Relaxed structures: LaPdIn2

Films of LaPdIn2 with (001) faces were cut to different thicknesses. Each has the bulk's composition, and bare surfaces. The in-plane lattice was held at the bulk's, and all atoms relaxed.

LaPdIn2 (Cmcm), relaxed in r2SCAN:
{"group": "Cmcm", "cell": {"a": 4.682, "b": 10.805, "c": 7.538}, "sites": [["In", "8f", 0, 0.3599, 0.5514], ["La", "4c", 0, 0.076, 0.75], ["Pd", "4c", 0, 0.2058, 0.25]]}

LaPdIn2 (Cmcm), relaxed in PBEsol:
{"group": "Cmcm", "cell": {"a": 4.641, "b": 10.621, "c": 7.471}, "sites": [["In", "8f", 0, 0.3611, 0.5509], ["La", "4c", 0, 0.0768, 0.75], ["Pd", "4c", 0, 0.2054, 0.25]]}

The (001) surface of LaPdIn2 (Cmcm), 7.5 Å film, relaxed in r2SCAN:
8
Lattice="4.6805 0 0 -2.3402 5.404 0 0 0 19.7099" pbc="T T F"
In 0 4.283 6.677
La 0 1.002 7.728
Pd 2.34 3.384 8.049
In 0 3.915 9.613
In 2.34 1.489 10.096
Pd 0 2.02 11.661
La 2.34 4.402 11.982
In 2.34 1.121 13.033

The (001) surface of LaPdIn2 (Cmcm), 7.5 Å film, relaxed in PBEsol:
8
Lattice="4.6413 0 0 -2.3207 5.3104 0 0 0 19.7099" pbc="T T F"
In 0 4.18 6.661
La 0 0.959 7.808
Pd 2.321 3.277 8.032
In 0 3.851 9.586
In 2.321 1.459 10.124
Pd 0 2.034 11.678
La 2.321 4.352 11.901
In 2.321 1.131 13.049

The (001) surface of LaPdIn2 (Cmcm), 11.2 Å film, relaxed in r2SCAN:
12
Lattice="4.6805 0 0 -2.3402 5.404 0 0 0 23.4451" pbc="T T F"
In 0 4.153 6.611
La 0 0.885 7.731
Pd 2.34 3.21 8.034
In 0 3.769 9.52
In 2.34 1.383 10.201
Pd 0 2.113 11.723
La 2.34 4.519 11.723
In 2.34 1.383 13.245
In 0 3.769 13.925
Pd 2.34 3.21 15.411
La 0 0.885 15.714
In 0 4.153 16.834

The (001) surface of LaPdIn2 (Cmcm), 11.2 Å film, relaxed in PBEsol:
12
Lattice="4.6413 0 0 -2.3207 5.3104 0 0 0 23.4451" pbc="T T F"
In 0 4.076 6.628
La 0 0.864 7.819
Pd 2.321 3.14 8.044
In 0 3.731 9.532
In 2.321 1.361 10.215
Pd 0 2.08 11.723
La 2.321 4.433 11.723
In 2.321 1.361 13.23
In 0 3.731 13.913
Pd 2.321 3.14 15.401
La 0 0.864 15.627
In 0 4.076 16.817

The (001) surface of LaPdIn2 (Cmcm), 14.9 Å film, relaxed in r2SCAN:
16
Lattice="4.6805 0 0 -2.3402 5.404 0 0 0 27.1804" pbc="T T F"
In 0 4.266 6.613
La 0 1 7.692
Pd 2.34 3.327 8.023
In 0 3.865 9.521
In 2.34 1.49 10.177
Pd 0 2.226 11.742
La 2.34 4.615 11.702
In 2.34 1.513 13.198
In 0 3.891 13.983
Pd 2.34 3.178 15.438
La 0 0.789 15.479
In 0 3.914 17.004
In 2.34 1.539 17.659
Pd 0 2.077 19.158
La 2.34 4.404 19.488
In 2.34 1.138 20.568

The (001) surface of LaPdIn2 (Cmcm), 14.9 Å film, relaxed in PBEsol:
16
Lattice="4.6413 0 0 -2.3207 5.3104 0 0 0 27.1804" pbc="T T F"
In 0 4.17 6.64
La 0 0.96 7.795
Pd 2.321 3.241 8.051
In 0 3.814 9.544
In 2.321 1.453 10.212
La 2.321 4.517 11.719
Pd 0 2.18 11.751
In 2.321 1.473 13.207
In 0 3.838 13.973
Pd 2.321 3.131 15.429
La 0 0.793 15.461
In 0 3.857 16.968
In 2.321 1.496 17.636
Pd 0 2.07 19.129
La 2.321 4.351 19.385
In 2.321 1.141 20.541

The (001) surface of LaPdIn2 (Cmcm), 18.7 Å film, relaxed in r2SCAN:
20
Lattice="4.6805 0 0 -2.3402 5.404 0 0 0 30.9156" pbc="T T F"
In 0 4.204 6.6
La 0 0.94 7.675
Pd 2.34 3.26 8.01
In 0 3.795 9.506
In 2.34 1.417 10.169
Pd 0 2.157 11.73
La 2.34 4.546 11.675
In 2.34 1.454 13.195
In 0 3.83 13.964
La 0 0.742 15.458
Pd 2.34 3.104 15.458
In 0 3.83 16.952
In 2.34 1.454 17.721
Pd 0 2.157 19.186
La 2.34 4.546 19.241
In 2.34 1.417 20.747
In 0 3.795 21.41
Pd 2.34 3.26 22.906
La 0 0.94 23.241
In 0 4.204 24.315

The (001) surface of LaPdIn2 (Cmcm), 18.7 Å film, relaxed in PBEsol:
20
Lattice="4.6413 0 0 -2.3207 5.3104 0 0 0 30.9156" pbc="T T F"
In 0 4.116 6.642
La 0 0.907 7.794
Pd 2.321 3.181 8.054
In 0 3.754 9.545
In 2.321 1.391 10.218
La 2.321 4.46 11.71
Pd 0 2.122 11.755
In 2.321 1.423 13.218
In 0 3.786 13.972
La 0 0.75 15.458
Pd 2.321 3.066 15.458
In 0 3.786 16.943
In 2.321 1.423 17.698
Pd 0 2.122 19.161
La 2.321 4.46 19.206
In 2.321 1.391 20.698
In 0 3.754 21.371
Pd 2.321 3.181 22.862
La 0 0.907 23.122
In 0 4.116 24.273
